Relaxed structures: TaVSe5

Hydrostatic pressure was applied to TaVSe5. The atoms and the lattice relaxed at each pressure.

TaVSe5 (I4mm), at 1 GPa, spin-polarized, relaxed in PBEsol (GPAW):
{"group": "I4mm", "cell": {"a": 6.573, "c": 11.487}, "sites": [["Se", "2a", 0, 0, 0.0047], ["Se", "8c", 0.2451, 0.2451, 0.2483], ["Ta", "2a", 0, 0, 0.8005], ["V", "2a", 0, 0, 0.2017]]}

TaVSe5 (I4mm), at 1.5 GPa, spin-polarized, relaxed in PBEsol (GPAW):
{"group": "I4mm", "cell": {"a": 6.57, "c": 11.367}, "sites": [["Se", "2a", 0, 0, 0.0048], ["Se", "8c", 0.245, 0.245, 0.2483], ["Ta", "2a", 0, 0, 0.7991], ["V", "2a", 0, 0, 0.203]]}
